Relaxed structures: SnC

The amount of V in strained SnC was varied, by putting it in place of one Sn atom (site 2 of 2) in cells of 32 and 8 atoms. In each cell the atoms and the lattice normal to the strained plane relaxed.

V substituting for Sn (site 2 of 2) in SnC (P63mc), under +0.8% of biaxial strain in the (0001) plane, 6.25% V, spin-polarized, relaxed in PBEsol (VASP):
{"group": "P3m1", "cell": {"a": 7.169, "c": 11.491}, "sites": [["C", "1a", 0, 0, 0.4843], ["C", "1a", 0, 0, 0.9989], ["C", "1b", "1/3", "2/3", 0.2516], ["C", "1c", "2/3", "1/3", 0.751], ["C", "3d", 0.1662, 0.3324, 0.749], ["C", "3d", 0.3113, 0.1556, 0.2561], ["C", "3d", 0.5002, 0.0004, 0.5004], ["C", "3d", 0.5003, 0.0006, 0.002], ["Sn", "1a", 0, 0, 0.8109], ["Sn", "1b", "1/3", "2/3", 0.0627], ["Sn", "1c", "2/3", "1/3", 0.5615], ["Sn", "3d", 0.0004, 0.5002, 0.3118], ["Sn", "3d", 0.166, 0.3319, 0.5581], ["Sn", "3d", 0.3301, 0.165, 0.0644], ["Sn", "3d", 0.5002, 0.0004, 0.8114], ["V", "1a", 0, 0, 0.3117]]}

V substituting for Sn (site 2 of 2) in SnC (P63mc), under +0.8% of biaxial strain in the (0001) plane, 25% V, spin-polarized, relaxed in PBEsol (VASP):
8
Lattice="3.5846 0 0 -1.7923 -3.1043 0 0 0 -10.9973" pbc="T T T"
Sn 0 0 -8.904
C 0 -2.07 -8.201
Sn 0 -2.07 -5.994
C 0 0 -5.301
V 0 0 -3.361
C 1.792 -1.035 -3.031
Sn 1.792 -1.035 -0.826
C 0 0 -0.101
